Relaxed structures: Nb2CrMn

One point defect at a time was put into Nb2CrMn: Cr vacancy; Nb vacancy. The perfect cell has 32 atoms. Its lattice was held, and the atoms relaxed.

Nb2CrMn (P4/mmm), relaxed in r2SCAN:
{"group": "P4/mmm", "cell": {"a": 4.34, "c": 3.067}, "sites": [["Cr", "1a", 0, 0, 0], ["Mn", "1c", 0.5, 0.5, 0], ["Nb", "2e", 0, 0.5, 0.5]]}

Nb2CrMn (P4/mmm), relaxed in PBEsol:
{"group": "P4/mmm", "cell": {"a": 4.307, "c": 3.044}, "sites": [["Cr", "1a", 0, 0, 0], ["Mn", "1c", 0.5, 0.5, 0], ["Nb", "2e", 0, 0.5, 0.5]]}

Nb2CrMn (P4/mmm), relaxed in r2SCAN+rVV10:
{"group": "P4/mmm", "cell": {"a": 4.33, "c": 3.058}, "sites": [["Cr", "1a", 0, 0, 0], ["Mn", "1c", 0.5, 0.5, 0], ["Nb", "2e", 0, 0.5, 0.5]]}

A neutral Cr vacancy in Nb2CrMn (P4/mmm), 32-atom cell, relaxed in r2SCAN:
{"group": "I4/mmm", "cell": {"a": 8.68, "c": 12.267}, "sites": [["Cr", "2b", 0, 0, 0.5], ["Cr", "4c", 0, 0.5, 0], ["Cr", "4d", 0, 0.5, 0.25], ["Cr", "4e", 0, 0, 0.2515], ["Mn", "8f", 0.25, 0.25, 0.25], ["Mn", "8h", 0.249, 0.249, 0.5], ["Nb", "16n", 0, 0.2451, 0.1222], ["Nb", "16n", 0, 0.2521, 0.3738]]}

A neutral Cr vacancy in Nb2CrMn (P4/mmm), 32-atom cell, relaxed in PBEsol:
{"group": "I4/mmm", "cell": {"a": 8.614, "c": 12.175}, "sites": [["Cr", "2b", 0, 0, 0.5], ["Cr", "4c", 0, 0.5, 0], ["Cr", "4d", 0, 0.5, 0.25], ["Cr", "4e", 0, 0, 0.2518], ["Mn", "8f", 0.25, 0.25, 0.25], ["Mn", "8h", 0.2487, 0.2487, 0.5], ["Nb", "16n", 0, 0.2449, 0.1221], ["Nb", "16n", 0, 0.2521, 0.3738]]}

A neutral Cr vacancy in Nb2CrMn (P4/mmm), 32-atom cell, relaxed in r2SCAN+rVV10:
{"group": "I4/mmm", "cell": {"a": 8.659, "c": 12.234}, "sites": [["Cr", "2b", 0, 0, 0.5], ["Cr", "4c", 0, 0.5, 0], ["Cr", "4d", 0, 0.5, 0.25], ["Cr", "4e", 0, 0, 0.2515], ["Mn", "8f", 0.25, 0.25, 0.25], ["Mn", "8h", 0.2489, 0.2489, 0.5], ["Nb", "16n", 0, 0.245, 0.1222], ["Nb", "16n", 0, 0.2521, 0.3738]]}

A neutral Nb vacancy in Nb2CrMn (P4/mmm), 32-atom cell, relaxed in r2SCAN:
{"group": "Immm", "cell": {"a": 8.68, "b": 8.68, "c": 12.267}, "sites": [["Cr", "8m", 0.2484, 0.5, 0.1258], ["Cr", "8m", 0.2495, 0, 0.1248], ["Mn", "8l", 0, 0.2488, 0.124], ["Mn", "8l", 0, 0.2539, 0.3726], ["Nb", "2a", 0, 0, 0], ["Nb", "2b", 0, 0.5, 0.5], ["Nb", "2d", 0, 0.5, 0], ["Nb", "4i", 0, 0, 0.2562], ["Nb", "4j", 0, 0.5, 0.2501], ["Nb", "8k", 0.25, 0.25, 0.25], ["Nb", "8n", 0.2429, 0.2452, 0.5]]}

A neutral Nb vacancy in Nb2CrMn (P4/mmm), 32-atom cell, relaxed in PBEsol:
{"group": "Immm", "cell": {"a": 8.614, "b": 8.614, "c": 12.175}, "sites": [["Cr", "8m", 0.248, 0.5, 0.1263], ["Cr", "8m", 0.2495, 0, 0.1248], ["Mn", "8l", 0, 0.2487, 0.124], ["Mn", "8l", 0, 0.2535, 0.3732], ["Nb", "2a", 0, 0, 0], ["Nb", "2b", 0, 0.5, 0.5], ["Nb", "2d", 0, 0.5, 0], ["Nb", "4i", 0, 0, 0.2562], ["Nb", "4j", 0, 0.5, 0.2499], ["Nb", "8k", 0.25, 0.25, 0.25], ["Nb", "8n", 0.2429, 0.2447, 0.5]]}

A neutral Nb vacancy in Nb2CrMn (P4/mmm), 32-atom cell, relaxed in r2SCAN+rVV10:
{"group": "Immm", "cell": {"a": 8.659, "b": 8.659, "c": 12.234}, "sites": [["Cr", "8m", 0.2487, 0, 0.3744], ["Cr", "8m", 0.2495, 0.5, 0.3751], ["Mn", "8l", 0, 0.2464, 0.1273], ["Mn", "8l", 0, 0.2511, 0.3759], ["Nb", "2a", 0, 0, 0], ["Nb", "2b", 0, 0.5, 0.5], ["Nb", "2c", 0, 0, 0.5], ["Nb", "4i", 0, 0, 0.2499], ["Nb", "4j", 0, 0.5, 0.2437], ["Nb", "8k", 0.25, 0.25, 0.25], ["Nb", "8n", 0.2428, 0.2549, 0]]}
